AgGa3Al (P63mc)

The starting structure is a calculated one from the Alexandria database (agm005820309).

We optimised the atoms and lattice with plane-wave PBEsol in our DFT code, keeping the symmetry. For comparison we relaxed it with the machine-learned potential PET-MAD-S 1.6.

Computing times, on virtual CPUs of a shared AMD EPYC server
Method | k-points | One run
PBEsol (our DFT code) | 12×12×2 | 52 s on 1 CPU
r2SCAN (VASP) | 12×12×2 | not given
HSE06 (our DFT code) | 11×11×2 | 68 s on 8 CPUs
PET-MAD-S 1.6 | n/a | under 1 s on 1 CPU
One run is the wall time to compute the 10-atom cell from scratch, at fixed geometry with those k-points, plus any analysis of its bands, orbitals and charges, which differs between methods.

PBEsol: This metal's shear constants change too much with the k-mesh or smearing to give. The density of states is a broadened average over interpolated bands, and can be 20% or more from the value at the Fermi level itself.

Property | Method and value
Formation energy (eV/atom) | PBEsol gives −0.008, PET-MAD-S 1.6 gives 0.070
Volume per atom (Å³) | PBEsol gives 16.82, PET-MAD-S 1.6 gives 16.92
Bulk modulus (GPa) | PET-MAD-S 1.6 gives 70
Density of states at E_F (states/eV per atom) | PBEsol gives 0.34

It has no band gap in PBEsol, and the states at the Fermi level are mainly Ga p and Ga s. It has none in HSE06 either. With 16×16×3 k-points in place of 12×12×2, PBEsol gives a density of states at E_F of 0.38 states/eV per atom.

At 0 K, PET-MAD-S 1.6 finds no imaginary vibration in a supercell of 40 atoms.

The crystal is hexagonal, P63mc (No. 186), with a = 2.966 Å, c = 22.080 Å. Its sites are Al 2a (0, 0, 0.3023); Ga 2a (0, 0, 0.0998), 2b (1/3, 2/3, 0.4016), 2b (2/3, 1/3, 0.2020); Ag 2b (1/3, 2/3, 0.0001).